Tetragonal TiNi2Pd from first principles

This crystal was modelled from TiPd3 (Pm-3m) by replacing 66.7% of the Pd by Ni in an ordered pattern.

How was it computed?
We optimised the atoms and lattice with plane-wave r2SCAN in VASP, keeping the symmetry. We then ran the hybrid HSE06 (VASP) on the result. For comparison we relaxed it with PBEsol (VASP).

Computing times, on virtual CPUs of a shared Intel Xeon server
Method | k-points | One run
r2SCAN (VASP) | 10×10×10 | 4.1 min on 1 CPU
PBEsol (VASP) | 10×10×10 | 63 s on 1 CPU
r2SCAN+SOC (VASP) | 10×10×10 | 3.7 min on 8 CPUs
LAK (VASP) | 10×10×10 | 6.4 min on 1 CPU
mBEEF (VASP) | 10×10×10 | 3.5 min on 4 CPUs
HSE06 (VASP) | 10×10×10 | 14 min on 16 CPUs
RPA@r2SCAN (VASP) | n/a | 41 min on 16 CPUs
One run is the wall time to compute the 4-atom cell from scratch, at fixed geometry with those k-points, plus any analysis of its bands, orbitals and charges, which differs between methods. HSE06 (VASP) takes its exact exchange from every second k-point along each axis. The RPA's time for a cell covers about twenty starts of its program, on the primitive cell and several k-meshes, which count as one run.

The properties listed below are for a state with no moment on Ni. HSE06 tends to make a metal's bands too wide and its moments too large, so a GGA is often nearer to measurement. The density of states is a broadened average over interpolated bands, and can be 20% or more from the value at the Fermi level itself.

Where are the atoms?
data_TiNi2Pd
_symmetry_space_group_name_H-M 'P4/mmm'
_symmetry_Int_Tables_number 123
_cell_length_a 3.713
_cell_length_b 3.713
_cell_length_c 3.654
_cell_angle_alpha 90
_cell_angle_beta 90
_cell_angle_gamma 90
loop_
_atom_site_label
_atom_site_fract_x
_atom_site_fract_y
_atom_site_fract_z
Ti1 0 0 0
Ni1 0 0.5 0.5
Pd1 0.5 0.5 0

What is known of its stability?
At 0 K, PBEsol finds no imaginary vibration at the zone centre. The RPA's numerical error is about 5 meV per atom in a crystal with a clear gap and 15 in one without, or at times three times that, so it doesn't resolve smaller differences. Its formation energies count from magnetic elements whose own energies can be 0.1 to 0.2 eV per atom off. In RPA@r2SCAN (VASP), at the r2SCAN geometry, this crystal's formation energy from the elements is −0.486 eV/atom.

What does the calculation predict?
Formation energy (eV/atom): r2SCAN gives −0.485, PBEsol gives −0.525
Volume per atom (Å³): r2SCAN gives 12.60, PBEsol gives 12.36
Bulk modulus (GPa): r2SCAN gives 206, PBEsol gives 211
Density of states at E_F (states/eV per atom): r2SCAN gives 0.46, HSE06 gives 0.30, PBEsol gives 0.54
Shear modulus (GPa): r2SCAN gives 99, PBEsol gives 104
Debye temperature from elasticity (K): r2SCAN gives 476, PBEsol gives 485

It has no band gap in r2SCAN, and the states at the Fermi level are mainly Ti d and Ni d. It has none in HSE06 either. The machine-learned potential SevenNet-0 disagrees on the shear modulus, giving 58 GPa. r2SCAN in the program GPAW has no result, as it didn't converge within the allowed steps. The force field EAM has no result, as it relaxes the parent to another structure.